Crystal record: Lu2Pd5B4 (Fmmm)

This crystal was built from La2Rh5B4 (Fmmm) by replacing La by Lu, then replacing Rh by Pd.

How was it computed?
Structure relaxed by r2SCAN in a DFT program. Relaxed separately: the hybrid HSE06, PBEsol and the hybrid HSEsol+SOC.

Computing times, on virtual CPUs of a shared AMD EPYC server
Method | k-points | One run
r2SCAN | 7×7×7 | 78 s on 1 CPU
PBEsol | 7×7×7 | 59 s on 1 CPU
r2SCAN+SOC | 7×7×7 | 74 s on 4 CPUs
HSE06 | 7×7×7 | 70 s on 8 CPUs
HSEsol+SOC | 7×7×7 | 4.8 min on 16 CPUs
One run is the wall time to compute the 11-atom cell from scratch, at fixed geometry with those k-points, plus any analysis of its bands, orbitals and charges, which differs between methods.

A machine-learned potential finds that this structure, once disturbed, distorts and gains at least 40 meV per atom. HSE06 tends to make a metal's bands too wide and its moments too large, so a GGA is often nearer to measurement. HSEsol+SOC tends to make a metal's bands too wide and its moments too large, so a GGA is often nearer to measurement. HSEsol is HSE06's screened hybrid on PBEsol in place of PBE. The density of states is a broadened average over interpolated bands, and can be 20% or more from the value at the Fermi level itself.

Where are the atoms?
The crystal is orthorhombic, Fmmm (No. 69), with a = 5.344 Å, b = 9.238 Å, c = 11.992 Å. Its sites are B 16m (0, 0.093, 0.1648); Pd 4a (0, 0, 0), 8e (1/4, 1/4, 0), 8f (1/4, 1/4, 1/4); Lu 8i (0, 0, 0.3627).

What does the calculation predict?
Method | Formation energy (eV/atom) | Volume per atom (Å³) | Density of states within 0.4 eV of E_F (states/eV per atom) | Highest phonon at Γ (cm⁻¹)
r2SCAN | −0.382 | 13.46 | 0.47 | n/a
HSE06 | −0.427 | 13.48 | 0.37 | n/a
PBEsol | −0.395 | 13.13 | 0.50 | 764
HSEsol+SOC | n/a | 13.11 | 0.37 | n/a

It has no band gap in r2SCAN, and the states at the Fermi level are mainly B p, Pd d and Lu d. It has none in HSE06 or HSEsol+SOC either.

What is known of its stability?
At 0 K, PBEsol finds it unstable against strain.